Relaxed structures: Mg3N2

In Mg3N2, one Mg atom in 24 was replaced by Fe, Co or Sn. All runs used one cell of 40 atoms, in which the atoms and the lattice relaxed.

Mg3N2 (Ia-3), relaxed in HSE06:
{"group": "Ia-3", "cell": {"a": 9.919}, "sites": [["Mg", "48e", 0.111, 0.1522, 0.6177], ["N", "8b", 0.25, 0.25, 0.25], ["N", "24d", 0, 0.25, 0.4692]]}

Fe substituting for Mg in Mg3N2 (Ia-3), 1 in 24, spin-polarized, relaxed in HSE06:
40
Lattice="-4.9535 4.9548 4.9509 4.9448 -4.9587 4.9461 4.9677 4.9729 -4.9548" pbc="T T T"
N 2.476 2.494 -2.469
N 4.659 4.968 -2.474
Mg 6.057 1.52 -1.166
Mg 3.852 3.477 -1.151
Mg 1.497 1.177 -1.084
Mg 3.44 6.131 -1.106
N 7.433 0.314 -0.008
N 2.504 4.669 0.018
N 4.959 2.483 0.309
N 0.006 7.451 0.308
Mg 3.453 1.174 1.092
Mg 1.113 3.476 1.101
Mg 1.517 6.137 1.098
Mg -1.091 1.511 1.178
Mg 1.164 -1.1 1.518
Mg 6.145 1.108 1.515
Mg 3.794 3.86 1.519
Mg -1.16 6.066 1.509
N 2.473 -2.473 2.482
N 4.662 -0.002 2.483
N -2.476 2.485 2.478
N 2.481 2.475 2.466
N 0.308 4.967 2.467
Fe 6.114 -1.114 3.289
Mg 1.162 1.107 3.437
Mg -1.162 3.856 3.438
Mg 3.791 6.07 3.438
Mg 3.851 1.518 3.789
Mg 6.06 3.465 3.782
Mg 1.51 3.795 3.83
Mg 3.464 -1.174 3.869
N -0.001 2.482 4.641
N 4.938 -2.5 4.654
N 2.478 0.309 4.952
N -2.474 4.654 4.957
Mg 1.501 -1.17 6.047
Mg 3.448 3.809 6.045
Mg 1.083 1.503 6.112
Mg -1.107 3.435 6.115
N 0.302 0 7.427

Fe substituting for Mg in Mg3N2 (Ia-3), 1 in 24, spin-polarized, relaxed in PBEsol:
40
Lattice="-4.9526 4.9613 4.9658 4.9386 -4.9635 4.9539 4.9797 4.9905 -4.968" pbc="T T T"
N 4.663 4.985 -2.478
Mg 6.058 1.541 -1.166
Mg 1.504 1.182 -1.079
Mg 3.845 3.494 -1.149
Mg 3.427 6.145 -1.117
N 7.446 0.339 -0.02
N 2.495 4.674 0.012
N 4.96 2.492 0.32
N 0.01 7.476 0.323
Mg 3.459 1.177 1.091
Mg 1.115 3.49 1.093
Mg 1.527 6.157 1.1
Mg -1.073 1.526 1.181
Mg 1.162 -1.095 1.531
Mg 6.173 1.1 1.537
Mg 3.799 3.874 1.533
Mg -1.158 6.081 1.523
N 2.468 -2.47 2.489
N 7.39 -2.436 2.478
N 4.691 -0.021 2.501
N -2.473 2.495 2.482
N 2.489 2.478 2.471
N 0.318 4.985 2.476
Fe 6.097 -1.15 3.235
Mg 1.16 1.11 3.439
Mg -1.157 3.867 3.441
Mg 3.8 6.092 3.432
Mg 3.862 1.533 3.804
Mg 6.061 3.478 3.791
Mg 1.524 3.808 3.839
Mg 3.468 -1.172 3.885
N 4.948 -2.491 4.648
N -0.003 2.487 4.638
N 2.481 0.321 4.966
N -2.469 4.658 4.975
Mg 1.503 -1.173 6.056
Mg 1.062 1.513 6.125
Mg -1.098 3.425 6.133
Mg 3.443 3.84 6.058
N 0.308 0.001 7.444

Fe substituting for Mg in Mg3N2 (Ia-3), 1 in 24, spin-polarized, relaxed in r2SCAN:
40
Lattice="-4.9524 4.9574 4.9576 4.942 -4.9616 4.9515 4.9752 4.9844 -4.9619" pbc="T T T"
N 4.665 4.978 -2.475
Mg 6.059 1.53 -1.165
Mg 1.494 1.183 -1.081
Mg 3.846 3.493 -1.146
Mg 3.435 6.139 -1.113
N 7.44 0.324 -0.012
N 2.511 4.68 0.027
N 4.961 2.489 0.313
N 0.011 7.464 0.311
Mg 3.458 1.178 1.091
Mg 1.119 3.488 1.09
Mg 1.523 6.148 1.103
Mg -1.084 1.514 1.183
Mg 1.163 -1.1 1.524
Mg 6.16 1.111 1.524
Mg 3.8 3.867 1.528
Mg -1.156 6.073 1.51
N 2.47 -2.472 2.489
N 7.411 -2.454 2.476
N 4.674 -0.009 2.486
N -2.474 2.491 2.481
N 2.487 2.477 2.469
N 0.311 4.977 2.472
Fe 6.108 -1.131 3.227
Mg 1.161 1.11 3.44
Mg -1.159 3.86 3.442
Mg 3.797 6.083 3.441
Mg 3.855 1.524 3.797
Mg 6.065 3.477 3.788
Mg 1.515 3.802 3.832
Mg 3.474 -1.175 3.879
N -0.001 2.484 4.642
N 4.939 -2.501 4.663
N 2.481 0.312 4.959
N -2.471 4.659 4.966
Mg 1.502 -1.172 6.054
Mg 1.074 1.503 6.118
Mg -1.107 3.431 6.122
Mg 3.453 3.825 6.053
N 0.304 0 7.438

Fe substituting for Mg in Mg3N2 (Ia-3), 1 in 24, spin-polarized, relaxed in r2SCAN+rVV10:
40
Lattice="-4.9448 4.949 4.9491 4.9337 -4.9535 4.9425 4.9665 4.9752 -4.9536" pbc="T T T"
N 4.657 4.969 -2.471
Mg 6.048 1.527 -1.164
Mg 1.493 1.181 -1.078
Mg 3.841 3.485 -1.146
Mg 3.427 6.128 -1.11
N 7.427 0.323 -0.012
N 2.504 4.669 0.024
N 4.952 2.484 0.312
N 0.01 7.451 0.311
Mg 3.451 1.176 1.088
Mg 1.115 3.481 1.091
Mg 1.52 6.138 1.099
Mg -1.081 1.513 1.182
Mg 1.162 -1.096 1.522
Mg 6.15 1.107 1.522
Mg 3.792 3.861 1.524
Mg -1.156 6.062 1.508
N 2.466 -2.468 2.484
N 7.399 -2.451 2.471
N 4.665 -0.009 2.482
N -2.47 2.487 2.476
N 2.482 2.473 2.465
N 0.31 4.968 2.467
Fe 6.099 -1.129 3.225
Mg 1.159 1.107 3.434
Mg -1.158 3.855 3.435
Mg 3.789 6.071 3.434
Mg 3.85 1.521 3.789
Mg 6.053 3.47 3.78
Mg 1.512 3.794 3.827
Mg 3.467 -1.174 3.873
N -0.002 2.48 4.634
N 4.932 -2.496 4.654
N 2.476 0.311 4.95
N -2.468 4.651 4.957
Mg 1.499 -1.171 6.042
Mg 3.445 3.817 6.04
Mg 1.07 1.501 6.108
Mg -1.104 3.425 6.113
N 0.303 0 7.424

Co substituting for Mg in Mg3N2 (Ia-3), 1 in 24, spin-polarized, relaxed in HSE06:
40
Lattice="-4.9494 4.9504 4.9598 4.9367 -4.9469 4.9437 4.9621 4.9597 -4.9563" pbc="T T T"
N 4.652 4.96 -2.477
Mg 6.05 1.52 -1.168
Mg 3.837 3.458 -1.171
Mg 1.505 1.184 -1.101
Mg 3.443 6.126 -1.11
N 7.425 0.316 -0.013
N 2.472 4.655 -0.009
N 4.947 2.481 0.301
N 0.005 7.441 0.309
Mg 3.452 1.169 1.093
Mg 1.1 3.459 1.141
Mg 1.507 6.13 1.099
Mg -1.095 1.51 1.171
Mg 1.163 -1.094 1.509
Mg 6.132 1.084 1.522
Mg 3.787 3.852 1.505
Mg -1.163 6.058 1.514
N 2.471 -2.472 2.473
N 7.408 -2.461 2.467
N 4.66 -0.008 2.486
N -2.475 2.48 2.48
N 2.477 2.476 2.467
N 0.307 4.959 2.473
Co 6.115 -1.1 3.435
Mg 1.163 1.102 3.443
Mg -1.165 3.856 3.446
Mg 3.782 6.056 3.439
Mg 3.851 1.515 3.787
Mg 6.046 3.464 3.779
Mg 1.509 3.791 3.843
Mg 3.466 -1.162 3.852
N 4.937 -2.483 4.643
N -0.003 2.479 4.644
N 2.475 0.309 4.951
N -2.473 4.653 4.959
Mg 1.498 -1.169 6.042
Mg 1.086 1.512 6.117
Mg -1.097 3.439 6.124
Mg 3.432 3.802 6.054
N 0.292 0.006 7.421

Co substituting for Mg in Mg3N2 (Ia-3), 1 in 24, spin-polarized, relaxed in PBEsol:
40
Lattice="-4.9525 4.9536 4.9713 4.9283 -4.9504 4.9438 4.9785 4.9763 -4.9681" pbc="T T T"
N 4.659 4.976 -2.481
Mg 6.055 1.537 -1.173
Mg 3.842 3.469 -1.178
Mg 1.51 1.201 -1.097
Mg 3.441 6.14 -1.118
N 7.434 0.335 -0.025
N 2.455 4.654 -0.034
N 4.948 2.489 0.304
N 0.009 7.463 0.32
Mg 3.457 1.172 1.088
Mg 1.094 3.468 1.12
Mg 1.513 6.146 1.092
Mg -1.086 1.519 1.174
Mg 1.162 -1.088 1.518
Mg 6.154 1.074 1.539
Mg 3.79 3.864 1.509
Mg -1.164 6.07 1.527
N 2.468 -2.474 2.473
N 7.387 -2.438 2.466
N 4.682 -0.022 2.504
N -2.476 2.486 2.485
N 2.481 2.479 2.463
N 0.317 4.971 2.474
Co 6.126 -1.093 3.408
Mg 1.162 1.102 3.441
Mg -1.165 3.867 3.447
Mg 3.788 6.068 3.431
Mg 3.86 1.525 3.794
Mg 6.045 3.481 3.777
Mg 1.518 3.8 3.843
Mg 3.482 -1.162 3.865
N 4.934 -2.489 4.634
N -0.005 2.484 4.64
N 2.476 0.319 4.957
N -2.473 4.656 4.971
Mg 1.495 -1.172 6.039
Mg 1.069 1.521 6.125
Mg -1.092 3.431 6.138
Mg 3.421 3.823 6.058
N 0.287 0.007 7.424

Co substituting for Mg in Mg3N2 (Ia-3), 1 in 24, spin-polarized, relaxed in r2SCAN:
40
Lattice="-4.953 4.9532 4.9653 4.9363 -4.9497 4.9451 4.9705 4.9671 -4.9618" pbc="T T T"
N 4.657 4.967 -2.479
Mg 6.056 1.525 -1.169
Mg 3.84 3.465 -1.173
Mg 1.504 1.193 -1.1
Mg 3.446 6.134 -1.114
N 7.431 0.32 -0.016
N 2.471 4.659 -0.015
N 4.95 2.485 0.301
N 0.007 7.451 0.312
Mg 3.456 1.172 1.092
Mg 1.099 3.465 1.13
Mg 1.508 6.139 1.098
Mg -1.095 1.511 1.173
Mg 1.163 -1.093 1.511
Mg 6.142 1.08 1.529
Mg 3.791 3.856 1.507
Mg -1.163 6.064 1.516
N 2.471 -2.474 2.474
N 7.408 -2.456 2.467
N 4.667 -0.011 2.492
N -2.477 2.482 2.483
N 2.479 2.478 2.466
N 0.309 4.964 2.473
Co 6.126 -1.096 3.425
Mg 1.163 1.103 3.444
Mg -1.166 3.861 3.449
Mg 3.785 6.062 3.439
Mg 3.855 1.518 3.79
Mg 6.05 3.474 3.779
Mg 1.51 3.795 3.842
Mg 3.479 -1.163 3.857
N 4.936 -2.488 4.644
N -0.004 2.482 4.645
N 2.477 0.311 4.955
N -2.475 4.658 4.964
Mg 1.496 -1.171 6.043
Mg 1.081 1.514 6.122
Mg -1.097 3.438 6.131
Mg 3.432 3.81 6.058
N 0.289 0.007 7.425

Co substituting for Mg in Mg3N2 (Ia-3), 1 in 24, spin-polarized, relaxed in r2SCAN+rVV10:
40
Lattice="-4.9447 4.9444 4.957 4.9275 -4.9412 4.9365 4.9623 4.9588 -4.9537" pbc="T T T"
N 4.649 4.958 -2.475
Mg 6.044 1.522 -1.169
Mg 3.835 3.459 -1.172
Mg 1.502 1.192 -1.097
Mg 3.44 6.124 -1.111
N 7.418 0.32 -0.017
N 2.466 4.651 -0.015
N 4.941 2.48 0.301
N 0.007 7.438 0.311
Mg 3.451 1.17 1.088
Mg 1.096 3.459 1.129
Mg 1.506 6.129 1.094
Mg -1.092 1.509 1.172
Mg 1.162 -1.09 1.509
Mg 6.132 1.076 1.527
Mg 3.783 3.851 1.504
Mg -1.162 6.052 1.514
N 2.467 -2.469 2.469
N 7.395 -2.452 2.462
N 4.658 -0.011 2.487
N -2.473 2.478 2.479
N 2.474 2.474 2.461
N 0.309 4.956 2.469
Co 6.117 -1.092 3.419
Mg 1.162 1.1 3.438
Mg -1.165 3.855 3.443
Mg 3.778 6.051 3.432
Mg 3.849 1.516 3.783
Mg 6.038 3.467 3.771
Mg 1.508 3.787 3.837
Mg 3.473 -1.161 3.852
N 4.927 -2.484 4.636
N -0.004 2.478 4.637
N 2.472 0.311 4.946
N -2.471 4.65 4.956
Mg 1.493 -1.17 6.031
Mg 3.425 3.803 6.046
Mg 1.078 1.512 6.112
Mg -1.094 3.432 6.121
N 0.288 0.007 7.412

Sn substituting for Mg in Mg3N2 (Ia-3), 1 in 24, relaxed in HSE06:
40
Lattice="-5.0134 5.0163 4.9596 5.0668 -5.0267 5.0236 4.9359 4.9492 -4.9701" pbc="T T T"
N 7.443 2.43 -2.451
N 4.658 4.958 -2.493
Mg 6.104 1.448 -1.123
Mg 3.967 3.423 -1.127
Mg 3.402 6.117 -1.141
N 7.537 0.265 0.006
N 2.562 4.66 0.146
N -0.057 7.442 0.296
N 5.003 2.435 0.358
Mg 3.413 1.153 1.113
Mg -1.129 1.542 1.14
Mg 1.126 3.47 1.209
Mg 1.496 6.147 1.155
Mg 1.186 -1.119 1.518
Mg -1.19 6.036 1.484
Mg 6.166 1.032 1.576
Mg 3.831 3.81 1.6
N 4.444 0.009 2.489
N -2.476 2.546 2.455
N 2.46 2.485 2.518
N 0.296 4.963 2.496
N -2.442 7.344 2.526
Sn 6.339 -0.993 3.37
Mg 3.788 6.067 3.431
Mg 1.173 1.097 3.48
Mg -1.187 3.892 3.465
Mg 3.821 1.513 3.839
Mg 6.116 3.389 3.85
Mg -3.494 6.126 3.841
Mg 3.426 -1.173 3.865
Mg 1.511 3.8 3.891
N 5.107 -2.439 4.629
N -0.001 2.487 4.708
N 2.486 0.284 5.012
N -2.537 4.671 4.955
Mg 1.572 -1.197 6.135
Mg -1.167 3.469 6.137
Mg 1.132 1.466 6.171
Mg 3.465 3.785 6.151
N 0.352 -0.025 7.518

Sn substituting for Mg in Mg3N2 (Ia-3), 1 in 24, relaxed in PBEsol:
40
Lattice="-5.0261 5.0313 4.975 5.0789 -5.0395 5.036 4.9475 4.9608 -4.9832" pbc="T T T"
N 7.463 2.437 -2.457
N 4.656 4.971 -2.499
Mg 1.527 1.113 -1.119
Mg 6.111 1.457 -1.129
Mg 3.972 3.431 -1.131
Mg 3.411 6.138 -1.133
N 7.547 0.267 0.014
N 2.573 4.675 0.147
N -0.057 7.463 0.306
N 5.012 2.444 0.363
Mg 3.414 1.158 1.11
Mg -1.13 1.548 1.147
Mg 1.124 3.474 1.21
Mg 1.506 6.165 1.155
Mg 1.191 -1.116 1.53
Mg -1.191 6.045 1.492
Mg 6.174 1.04 1.577
Mg 3.841 3.826 1.61
N 4.457 0.014 2.492
N -2.488 2.544 2.467
N 2.468 2.491 2.524
N 0.304 4.976 2.502
N -2.445 7.366 2.528
Sn 6.343 -0.998 3.379
Mg 3.794 6.077 3.442
Mg 1.177 1.094 3.483
Mg -1.191 3.908 3.469
Mg 3.836 1.524 3.849
Mg 3.433 -1.177 3.881
Mg 6.127 3.393 3.862
Mg 1.519 3.811 3.904
N 5.109 -2.459 4.647
N 0 2.494 4.714
N 2.494 0.292 5.024
N -2.541 4.679 4.97
Mg 1.581 -1.197 6.149
Mg 1.132 1.48 6.188
Mg -1.162 3.475 6.154
Mg 3.474 3.79 6.158
N 0.36 -0.023 7.54

Sn substituting for Mg in Mg3N2 (Ia-3), 1 in 24, relaxed in r2SCAN:
40
Lattice="-5.02 5.0228 4.9673 5.0725 -5.0329 5.03 4.9434 4.9563 -4.9774" pbc="T T T"
N 7.454 2.435 -2.454
N 4.662 4.965 -2.496
Mg 1.521 1.114 -1.12
Mg 6.112 1.452 -1.126
Mg 3.969 3.429 -1.127
Mg 3.408 6.126 -1.14
N 7.545 0.266 0.007
N 2.572 4.671 0.152
N -0.056 7.453 0.297
N 5.009 2.439 0.358
Mg 3.417 1.155 1.113
Mg -1.129 1.544 1.143
Mg 1.128 3.476 1.207
Mg 1.499 6.157 1.158
Mg 1.188 -1.119 1.521
Mg -1.19 6.042 1.484
Mg 6.174 1.036 1.576
Mg 3.838 3.816 1.603
N 4.447 0.012 2.489
N -2.481 2.546 2.46
N 2.464 2.488 2.521
N 0.298 4.97 2.499
N -2.441 7.349 2.526
Sn 6.347 -0.989 3.37
Mg 3.793 6.074 3.439
Mg 1.174 1.098 3.484
Mg -1.189 3.898 3.469
Mg 3.826 1.516 3.844
Mg 3.434 -1.175 3.871
Mg 6.124 3.396 3.855
Mg 1.513 3.805 3.895
N 5.108 -2.45 4.641
N -0.001 2.491 4.713
N 2.49 0.285 5.018
N -2.54 4.678 4.962
Mg 1.574 -1.198 6.143
Mg -1.168 3.474 6.146
Mg 1.134 1.469 6.18
Mg 3.47 3.789 6.159
N 0.353 -0.024 7.528

Sn substituting for Mg in Mg3N2 (Ia-3), 1 in 24, relaxed in r2SCAN+rVV10:
40
Lattice="-5.0111 5.0136 4.9585 5.0632 -5.0247 5.0217 4.9349 4.9485 -4.9696" pbc="T T T"
N 7.441 2.432 -2.451
N 4.654 4.957 -2.493
Mg 1.518 1.113 -1.115
Mg 6.099 1.45 -1.126
Mg 3.962 3.423 -1.127
Mg 3.401 6.117 -1.139
N 7.531 0.266 0.006
N 2.566 4.662 0.15
N -0.056 7.44 0.297
N 5 2.435 0.358
Mg 3.411 1.154 1.11
Mg -1.124 1.542 1.141
Mg 1.125 3.469 1.205
Mg 1.497 6.147 1.152
Mg 1.186 -1.116 1.519
Mg -1.188 6.029 1.482
Mg 6.164 1.034 1.572
Mg 3.83 3.81 1.601
N 4.44 0.011 2.486
N -2.476 2.543 2.455
N 2.46 2.483 2.516
N 0.298 4.961 2.494
N -2.436 7.335 2.523
Sn 6.335 -0.986 3.362
Mg 3.785 6.063 3.431
Mg 1.172 1.093 3.478
Mg -1.188 3.893 3.463
Mg 3.821 1.514 3.837
Mg 6.112 3.389 3.847
Mg 3.428 -1.174 3.868
Mg 1.511 3.798 3.889
N 5.098 -2.446 4.633
N -0.001 2.486 4.705
N 2.486 0.285 5.009
N -2.535 4.669 4.954
Mg 1.571 -1.197 6.131
Mg -1.164 3.466 6.136
Mg 3.463 3.782 6.146
Mg 1.13 1.468 6.171
N 0.353 -0.025 7.516
